Relaxed structures: CsSnI2Br

Superlattices of CsSnI2Br and CsSnCl2Br were built with (100) interfaces. Each has n planes of I and then n of Cl, and n was varied. Each stands free: its atoms and lattice relaxed, so the two kinds of layer share one in-plane lattice. The two pure crystals are given unstrained, in the same structure.

CsSnI2Br (P4/mmm), unstable to distortion according to a learned potential, relaxed in MS2 (VASP):
{"group": "P4/mmm", "cell": {"a": 6.226, "c": 5.804}, "sites": [["Br", "1b", 0, 0, 0.5], ["Cs", "1d", 0.5, 0.5, 0.5], ["I", "2f", 0, 0.5, 0], ["Sn", "1a", 0, 0, 0]]}

CsSnIClBr (Pmmm), 1 + 1 superlattice, unstable to distortion according to a learned potential, relaxed in r2SCAN (VASP):
{"group": "Pmmm", "cell": {"a": 5.555, "b": 5.883, "c": 6.268}, "sites": [["Br", "1e", 0, 0.5, 0], ["Cl", "1b", 0.5, 0, 0], ["Cs", "1h", 0.5, 0.5, 0.5], ["I", "1c", 0, 0, 0.5], ["Sn", "1a", 0, 0, 0]]}

CsSnIClBr (Pmmm), 1 + 1 superlattice, unstable to distortion according to a learned potential, relaxed in PBEsol (VASP):
{"group": "Pmmm", "cell": {"a": 5.499, "b": 5.815, "c": 6.199}, "sites": [["Br", "1e", 0, 0.5, 0], ["Cl", "1b", 0.5, 0, 0], ["Cs", "1h", 0.5, 0.5, 0.5], ["I", "1c", 0, 0, 0.5], ["Sn", "1a", 0, 0, 0]]}

CsSnIClBr (Pmmm), 1 + 1 superlattice, unstable to distortion according to a learned potential, relaxed in MS2 (VASP):
{"group": "Pmmm", "cell": {"a": 5.543, "b": 5.866, "c": 6.237}, "sites": [["Br", "1e", 0, 0.5, 0], ["Cl", "1b", 0.5, 0, 0], ["Cs", "1h", 0.5, 0.5, 0.5], ["I", "1c", 0, 0, 0.5], ["Sn", "1a", 0, 0, 0]]}

CsSnIClBr (Pmm2), 2 + 2 superlattice, unstable to distortion according to a learned potential, relaxed in PBEsol (VASP):
{"group": "Pmm2", "cell": {"a": 5.769, "b": 5.887, "c": 11.818}, "sites": [["Br", "1c", 0.5, 0, 0.5406], ["Br", "1c", 0.5, 0, 0.9858], ["Cl", "1a", 0, 0, 0.7558], ["Cl", "1b", 0, 0.5, 0.9865], ["Cs", "1d", 0.5, 0.5, 0.1941], ["Cs", "1d", 0.5, 0.5, 0.7573], ["I", "1a", 0, 0, 0.2488], ["I", "1b", 0, 0.5, 0.5417], ["Sn", "1a", 0, 0, 0.5118], ["Sn", "1a", 0, 0, 0.9777]]}

CsSnIClBr (Pmmm), 3 + 3 superlattice, unstable to distortion according to a learned potential, relaxed in r2SCAN (VASP) (doubtful: the k-mesh, or the interpolation on it, may be too coarse):
{"group": "Pmmm", "cell": {"a": 5.842, "b": 5.879, "c": 17.83}, "sites": [["Br", "1b", 0.5, 0, 0], ["Br", "2s", 0.5, 0, 0.35], ["Cl", "1c", 0, 0, 0.5], ["Cl", "2r", 0, 0.5, 0.3511], ["Cs", "1h", 0.5, 0.5, 0.5], ["Cs", "2t", 0.5, 0.5, 0.1802], ["I", "1e", 0, 0.5, 0], ["I", "2q", 0, 0, 0.1742], ["Sn", "1a", 0, 0, 0], ["Sn", "2q", 0, 0, 0.3485]]}

CsSnIClBr (Pmmm), 3 + 3 superlattice, unstable to distortion according to a learned potential, relaxed in PBEsol (VASP) (doubtful: the k-mesh, or the interpolation on it, may be too coarse):
{"group": "Pmmm", "cell": {"a": 5.782, "b": 5.81, "c": 17.612}, "sites": [["Br", "1b", 0.5, 0, 0], ["Br", "2s", 0.5, 0, 0.3482], ["Cl", "1c", 0, 0, 0.5], ["Cl", "2r", 0, 0.5, 0.3497], ["Cs", "1h", 0.5, 0.5, 0.5], ["Cs", "2t", 0.5, 0.5, 0.1792], ["I", "1e", 0, 0.5, 0], ["I", "2q", 0, 0, 0.1737], ["Sn", "1a", 0, 0, 0], ["Sn", "2q", 0, 0, 0.3476]]}

CsSnCl2Br (P4/mmm), unstable to distortion according to a learned potential, relaxed in r2SCAN (VASP):
{"group": "P4/mmm", "cell": {"a": 5.569, "c": 5.86}, "sites": [["Br", "1b", 0, 0, 0.5], ["Cl", "2f", 0, 0.5, 0], ["Cs", "1d", 0.5, 0.5, 0.5], ["Sn", "1a", 0, 0, 0]]}

CsSnCl2Br (P4/mmm), unstable to distortion according to a learned potential, relaxed in PBEsol (VASP):
{"group": "P4/mmm", "cell": {"a": 5.517, "c": 5.808}, "sites": [["Br", "1b", 0, 0, 0.5], ["Cl", "2f", 0, 0.5, 0], ["Cs", "1d", 0.5, 0.5, 0.5], ["Sn", "1a", 0, 0, 0]]}

CsSnCl2Br (P4/mmm), unstable to distortion according to a learned potential, relaxed in MS2 (VASP):
{"group": "P4/mmm", "cell": {"a": 5.559, "c": 5.848}, "sites": [["Br", "1b", 0, 0, 0.5], ["Cl", "2f", 0, 0.5, 0], ["Cs", "1d", 0.5, 0.5, 0.5], ["Sn", "1a", 0, 0, 0]]}
